Relaxed structures: Mn3Cu3Se8

In Mn3Cu3Se8, one Cu atom in 6 (4-fold site) was replaced by Fe or Co. All runs used one cell of 28 atoms, in which the atoms and the lattice relaxed.

Mn3Cu3Se8 (R-3m), spin-polarized, relaxed in PBEsol:
{"group": "R-3m", "cell": {"a": 7.062, "c": 17.999}, "sites": [["Cu", "3a", 0, 0, 0], ["Cu", "6c", 0, 0, 0.3747], ["Mn", "9d", 0, 0.5, 0.5], ["Se", "6c", 0, 0, 0.2425], ["Se", "18h", 0.0226, 0.5113, 0.755]]}

Fe substituting for Cu (4-fold site) in Mn3Cu3Se8 (R-3m), 1 in 6, spin-polarized, relaxed in PBEsol:
28
Lattice="-7.0598 0 0 -3.5299 6.1139 0 3.5299 2.038 -11.9548" pbc="T T T"
Cu -3.53 2.038 -11.952
Cu -3.53 6.114 -11.217
Se -3.53 3.94 -10.361
Se -5.412 7.201 -10.361
Se -1.648 7.201 -10.361
Se 0 4.076 -10.322
Mn -5.294 3.057 -8.965
Mn -1.766 3.057 -8.965
Mn -7.06 6.115 -8.965
Se -3.53 2.038 -7.566
Se 0 2.174 -7.556
Se -5.413 5.027 -7.556
Se -1.647 5.027 -7.556
Cu -3.53 6.114 -6.715
Cu -7.06 4.076 -5.973
Fe -3.53 2.038 -5.241
Se -5.369 3.1 -4.426
Se -1.69 3.1 -4.426
Se -7.06 6.028 -4.426
Se -3.53 6.114 -4.344
Mn 0 2.029 -2.987
Mn -5.287 5.099 -2.987
Mn -1.772 5.099 -2.987
Se -5.411 0.952 -1.584
Se -1.649 0.952 -1.584
Se -7.06 4.076 -1.643
Se -3.53 4.21 -1.584
Cu -3.53 2.038 -0.735

Co substituting for Cu (4-fold site) in Mn3Cu3Se8 (R-3m), 1 in 6, spin-polarized, relaxed in PBEsol (doubtful):
28
Lattice="-7.0464 0 0 -3.5232 6.1024 0 3.5232 2.0341 -11.936" pbc="T T T"
Cu -3.523 6.102 -11.194
Se -3.523 3.925 -10.351
Se -5.409 7.191 -10.351
Se -1.638 7.191 -10.351
Se 0 4.068 -10.294
Mn -5.272 3.044 -8.929
Mn -1.775 3.044 -8.929
Mn -7.046 6.117 -8.929
Se -3.523 2.034 -7.514
Se 0 2.165 -7.538
Se -5.398 5.02 -7.538
Se -1.649 5.02 -7.538
Cu -3.523 6.102 -6.704
Cu -7.046 4.068 -5.952
Co -3.523 2.034 -5.227
Se -5.344 3.085 -4.422
Se -1.703 3.085 -4.422
Se -7.046 6.034 -4.422
Se -3.523 6.102 -4.35
Mn 0 2.039 -3.008
Mn -5.289 5.083 -3.008
Mn -1.757 5.083 -3.008
Se -5.395 0.954 -1.594
Se -1.652 0.954 -1.594
Se -7.046 4.068 -1.639
Se -3.523 4.195 -1.594
Cu -3.523 2.034 -0.719
Cu -3.523 6.102 -0.023
